Crystal record: FeIr2Zn (P4/mmm)

This crystal was derived from CrIr2Zn (P4/mmm) by replacing Cr by Fe.

PBEsol: plane-wave DFT (VASP), gave the structure
MACE-MPA-0: machine-learned potential, relaxed for itself
LDA (VWN): all-electron DFT (FLEUR), at the PBEsol geometry

Computing times, on virtual CPUs of a shared Intel Xeon server
Method | k-points | One run
PBEsol (VASP) | 13×13×5 | not given
LDA (VWN) (FLEUR) | 13×13×5 | 8.4 min on 1 CPU
MACE-MPA-0 | n/a | under 1 s on 1 CPU
PBEsol+DMFT (w2dynamics) | 22×22×8 | not given
One run is the wall time to compute the 4-atom cell from scratch, at fixed geometry with those k-points, plus any analysis of its bands, orbitals and charges, which differs between methods. DMFT's k-points and times are for primitive cells, which can have fewer atoms, and one run covers its bands and all the iterations of its loop.

The density of states is a broadened average over interpolated bands, and can be 20% or more from the value at the Fermi level itself. Bulk FeIr2Zn was computed with parallel spins. At its relaxed geometry under PBEsol, the lower of two antiparallel starts ends about 20 meV per magnetic atom lower, so the moment, gap and stability given are not the ground state's.

Property | Method and value
Formation energy (eV/atom) | PBEsol gives −0.081, MACE-MPA-0 gives −0.080
Spin moment per atom (μB) | PBEsol gives 0.41, LDA (VWN) gives 0.32
Volume per atom (Å³) | PBEsol gives 13.03, MACE-MPA-0 gives 13.91
Bulk modulus (GPa) | PBEsol gives 246, MACE-MPA-0 gives 219
Density of states at E_F (states/eV per atom) | PBEsol gives 0.88, LDA (VWN) gives 0.88
Shear modulus (GPa) | PBEsol gives 110, MACE-MPA-0 gives 84
Debye temperature from elasticity (K) | PBEsol gives 369, MACE-MPA-0 gives 327
Highest phonon at Γ (cm⁻¹) | PBEsol gives 284, MACE-MPA-0 gives 237

It has no band gap in PBEsol, and the states at the Fermi level are mainly Ir d and Fe d. r2SCAN in the program GPAW has no result, as it relaxes the crystal to another structure. Dynamical mean-field theory (PBEsol+DMFT in w2dynamics; U = 6.6 eV and J = 0.82 eV on Fe d) describes the paramagnet at 600 K. Such results depend on U and J. The paramagnet is a metal whose quasiparticles are damped, so its mass enhancement is rough. It has a mass enhancement of 2.3 and unscreened d moments of up to 1.2 μB.

At 0 K, PBEsol finds no imaginary vibration at the zone centre.

The crystal is tetragonal (P4/mmm). Its primitive cell in extended XYZ format, in Å:
4
Lattice="2.6979 0 0 0 2.6979 0 0 0 7.1629" pbc="T T T"
Fe 0 0 0
Zn 0 0 3.581
Ir 1.349 1.349 1.671
Ir 1.349 1.349 5.492